Relaxed structures: Sb

Films of Sb with (0001) faces were cut to different thicknesses. Each has the bulk's composition, and bare surfaces. The in-plane lattice was held at the bulk's, and all atoms relaxed.

The (0001) surface of Sb (R-3m), 7.3 Å film, relaxed in PBEsol (VASP):
4
Lattice="4.3242 0 0 -2.1621 3.7449 0 0 0 18.2029" pbc="T T F"
Sb 0 0 6.487
Sb 0 2.497 8.005
Sb 2.162 1.248 10.198
Sb 0 0 11.716

The (0001) surface of Sb (R-3m), 11.0 Å film, relaxed in PBEsol (VASP):
6
Lattice="4.3242 0 0 -2.1621 3.7449 0 0 0 21.8756" pbc="T T F"
Sb 0 0 6.475
Sb 0 2.497 7.999
Sb 2.162 1.248 10.183
Sb 0 0 11.692
Sb 0 2.497 13.877
Sb 2.162 1.248 15.4

The (0001) surface of Sb (R-3m), 18.4 Å film, relaxed in PBEsol (VASP):
10
Lattice="4.3242 0 0 -2.1621 3.7449 0 0 0 29.221" pbc="T T F"
Sb 0 0 6.452
Sb 0 2.497 7.977
Sb 2.162 1.248 10.159
Sb 0 0 11.68
Sb 0 2.497 13.844
Sb 2.162 1.248 15.377
Sb 0 0 17.541
Sb 0 2.497 19.063
Sb 2.162 1.248 21.244
Sb 0 0 22.769
